Relaxed structures: Mg5ZnO6

In Mg5ZnO6, every O atom was replaced by S or Se. Each began in the structure of Mg5ZnO6, and the atoms and the lattice relaxed within its symmetry.

Mg5ZnO6 (Cmmm), relaxed in PBE (VASP):
{"group": "Cmmm", "cell": {"a": 4.263, "b": 12.794, "c": 4.263}, "sites": [["Mg", "2a", 0, 0, 0], ["Mg", "4i", 0, 0.3333, 0], ["Mg", "4j", 0, 0.1657, 0.5], ["O", "2b", 0, 0.5, 0], ["O", "2d", 0, 0, 0.5], ["O", "4i", 0, 0.1658, 0], ["O", "4j", 0, 0.3306, 0.5], ["Zn", "2c", 0, 0.5, 0.5]]}

Mg5ZnO6 (Cmmm), relaxed in PBE+D4 (CP2K):
{"group": "Cmmm", "cell": {"a": 4.267, "b": 12.821, "c": 4.267}, "sites": [["Mg", "2a", 0, 0, 0], ["Mg", "4i", 0, 0.3334, 0], ["Mg", "4j", 0, 0.1664, 0.5], ["O", "2b", 0, 0.5, 0], ["O", "2d", 0, 0, 0.5], ["O", "4i", 0, 0.1661, 0], ["O", "4j", 0, 0.3308, 0.5], ["Zn", "2c", 0, 0.5, 0.5]]}

Mg5ZnS6 (Cmmm), relaxed in PBE (VASP):
{"group": "Cmmm", "cell": {"a": 5.207, "b": 15.61, "c": 5.206}, "sites": [["Mg", "2a", 0, 0, 0], ["Mg", "4i", 0, 0.3341, 0], ["Mg", "4j", 0, 0.1659, 0.5], ["S", "2b", 0, 0.5, 0], ["S", "2d", 0, 0, 0.5], ["S", "4i", 0, 0.1671, 0], ["S", "4j", 0, 0.3356, 0.5], ["Zn", "2c", 0, 0.5, 0.5]]}

Mg5ZnS6 (Cmmm), relaxed in r2SCAN (VASP):
{"group": "Cmmm", "cell": {"a": 5.175, "b": 15.509, "c": 5.174}, "sites": [["Mg", "2a", 0, 0, 0], ["Mg", "4i", 0, 0.3341, 0], ["Mg", "4j", 0, 0.166, 0.5], ["S", "2b", 0, 0.5, 0], ["S", "2d", 0, 0, 0.5], ["S", "4i", 0, 0.1671, 0], ["S", "4j", 0, 0.3357, 0.5], ["Zn", "2c", 0, 0.5, 0.5]]}

Mg5ZnS6 (Cmmm), relaxed in PBE+D4 (CP2K):
{"group": "Cmmm", "cell": {"a": 5.179, "b": 15.528, "c": 5.178}, "sites": [["Mg", "2a", 0, 0, 0], ["Mg", "4i", 0, 0.3335, 0], ["Mg", "4j", 0, 0.1665, 0.5], ["S", "2b", 0, 0.5, 0], ["S", "2d", 0, 0, 0.5], ["S", "4i", 0, 0.1672, 0], ["S", "4j", 0, 0.3359, 0.5], ["Zn", "2c", 0, 0.5, 0.5]]}

Mg5ZnSe6 (Cmmm), relaxed in PBE (VASP):
{"group": "Cmmm", "cell": {"a": 5.486, "b": 16.454, "c": 5.485}, "sites": [["Mg", "2a", 0, 0, 0], ["Mg", "4i", 0, 0.3341, 0], ["Mg", "4j", 0, 0.1662, 0.5], ["Se", "2b", 0, 0.5, 0], ["Se", "2d", 0, 0, 0.5], ["Se", "4i", 0, 0.1673, 0], ["Se", "4j", 0, 0.3361, 0.5], ["Zn", "2c", 0, 0.5, 0.5]]}

Mg5ZnSe6 (Cmmm), relaxed in r2SCAN (VASP):
{"group": "Cmmm", "cell": {"a": 5.443, "b": 16.321, "c": 5.444}, "sites": [["Mg", "2a", 0, 0, 0], ["Mg", "4i", 0, 0.3341, 0], ["Mg", "4j", 0, 0.1661, 0.5], ["Se", "2b", 0, 0.5, 0], ["Se", "2d", 0, 0, 0.5], ["Se", "4i", 0, 0.1673, 0], ["Se", "4j", 0, 0.3362, 0.5], ["Zn", "2c", 0, 0.5, 0.5]]}
